Relaxed structures: Ge6O

In Ge6O, every Ge atom was replaced by Si or Sn. Each began in the structure of Ge6O, and the atoms and the lattice relaxed within its symmetry.

Ge6O (P-31c), unstable to distortion according to a learned potential, relaxed in PBEsol (VASP):
{"group": "P-31c", "cell": {"a": 5.336, "c": 9.403}, "sites": [["Ge", "12i", 0.0429, 0.3399, 0.379], ["O", "2d", "1/3", "2/3", 0.75]]}

Si6O (P-31c), unstable to distortion according to a learned potential, relaxed in PBEsol (VASP):
{"group": "P-31c", "cell": {"a": 5.009, "c": 8.387}, "sites": [["O", "2d", "1/3", "2/3", 0.75], ["Si", "12i", 0.0623, 0.3432, 0.3838]]}

Si6O (P-31c), held on the lattice of Ge6O, relaxed in PBEsol (VASP):
{"group": "P-31c", "cell": {"a": 5.336, "c": 9.401}, "sites": [["O", "2d", "1/3", "2/3", 0.75], ["Si", "12i", 0.0593, 0.3482, 0.3856]]}
